MgSc2Se4 (P-42m)

This crystal was modelled from MgIn2Se4 (P-42m) by replacing In by Sc.

Structure relaxed by HSE06 in the program VASP. Relaxed separately: r2SCAN (VASP), the machine-learned potential PET-OMat-S and MS-B86bl (VASP).

Computing times, on virtual CPUs of a shared Intel Xeon server
Method | k-points | One run
HSE06 (VASP) | 3×3×3 | 13 min on 1 CPU
r2SCAN (VASP) | 4×4×4 | 2 min on 1 CPU
MS-B86bl (VASP) | 4×4×4 | 2.5 min on 1 CPU
TPSSh (VASP) | 3×3×2 | 2.9 min on 2 CPUs
PET-OMat-S | n/a | under 1 s on 1 CPU
One run is the wall time to compute the 7-atom cell from scratch, at fixed geometry with those k-points, plus any analysis of its bands, orbitals and charges, which differs between methods. Semilocal runs correct the energies, forces and stresses of HSE06 (VASP) for a coarse k-mesh, and a single run's time leaves them out.

MS-B86bl is a meta-GGA “made simple”, meant for molecules on metals. MS-B86bl typically makes a semiconductor's gap 0.8 eV too narrow. The HSE06 k-mesh is coarse, which can put its gap about 0.05 eV off.

data_MgSc2Se4
_symmetry_space_group_name_H-M 'P-42m'
_symmetry_Int_Tables_number 111
_cell_length_a 5.913
_cell_length_b 5.913
_cell_length_c 5.905
_cell_angle_alpha 90
_cell_angle_beta 90
_cell_angle_gamma 90
loop_
_atom_site_label
_atom_site_fract_x
_atom_site_fract_y
_atom_site_fract_z
Mg1 0 0 0
Se1 0.2558 0.2558 0.2459
Sc1 0 0.5 0.5

Mg has 4 Se at 2.59 Å; Sc has 4 Se at 2.57 Å.

Property | Method and value
Band gap (eV) | HSE06 gives 3.18, r2SCAN gives 2.53, MS-B86bl gives 2.55
Formation energy (eV/atom) | HSE06 gives −1.570, r2SCAN gives −1.595, PET-OMat-S gives −1.360, MS-B86bl gives −1.393
Volume per atom (Å³) | HSE06 gives 29.49, r2SCAN gives 29.35, PET-OMat-S gives 29.87, MS-B86bl gives 30.70
Bulk modulus (GPa) | PET-OMat-S gives 25
Harmonic-mean electron mass (m_e) | HSE06 gives 1.307, r2SCAN gives 1.398, MS-B86bl gives 1.730
Shear modulus (GPa) | PET-OMat-S gives 9
Debye temperature from elasticity (K) | PET-OMat-S gives 175

In HSE06 the gap is indirect. PBEsol in the program GPAW has no result, as it didn't converge within the allowed steps. SCAN in the program GPAW has no result, as it didn't converge within the allowed steps.

A sample of this composition has been made, with a cell that fits Fd-3m (quoted by Glaser et al., 2024).

At 0 K, PBEsol in the program VASP finds no imaginary vibration at the zone centre.